Relaxed structures: Ir2AlSi2

Films of Ir2AlSi2 with (10-10) faces were cut to different thicknesses. Each has the bulk's composition, and bare surfaces. Indices refer to the conventional cell of the ordered crystal (P-3m1). The in-plane lattice was held at the bulk's, and all atoms relaxed.

The (10-10) surface of Ir2AlSi2 (P-3m1), 3.6 Å film, relaxed in PBEsol (VASP):
5
Lattice="4.1262 0 0 0 4.9749 0 0 0 15.3825" pbc="T T F"
Si 0 1.674 6.555
Ir 0 4.046 6.647
Al 2.063 0 7.691
Ir 0 0.929 8.736
Si 0 3.301 8.828

The (10-10) surface of Ir2AlSi2 (P-3m1), 7.1 Å film, relaxed in PBEsol (VASP):
10
Lattice="4.1262 0 0 0 4.9749 0 0 0 18.9564" pbc="T T F"
Ir 0 4.03 6.639
Si 0 1.676 6.68
Al 2.063 4.847 7.53
Si 0 3.254 8.892
Ir 0 0.868 8.965
Ir 2.063 4.107 9.991
Si 2.063 1.721 10.064
Al 0 0.128 11.426
Ir 2.063 0.945 12.317
Si 2.063 3.298 12.277

The (10-10) surface of Ir2AlSi2 (P-3m1), 10.7 Å film, relaxed in PBEsol (VASP):
15
Lattice="4.1262 0 0 0 4.9749 0 0 0 22.5302" pbc="T T F"
Ir 0 4.064 6.637
Si 0 1.703 6.653
Al 2.063 4.834 7.582
Ir 0 0.913 8.932
Si 0 3.276 8.889
Si 2.063 1.736 10.08
Ir 2.063 4.12 10.051
Al 0 0 11.265
Ir 2.063 0.855 12.48
Si 2.063 3.239 12.451
Si 0 1.699 13.641
Ir 0 4.062 13.598
Al 2.063 0.141 14.949
Ir 0 0.911 15.893
Si 0 3.272 15.877
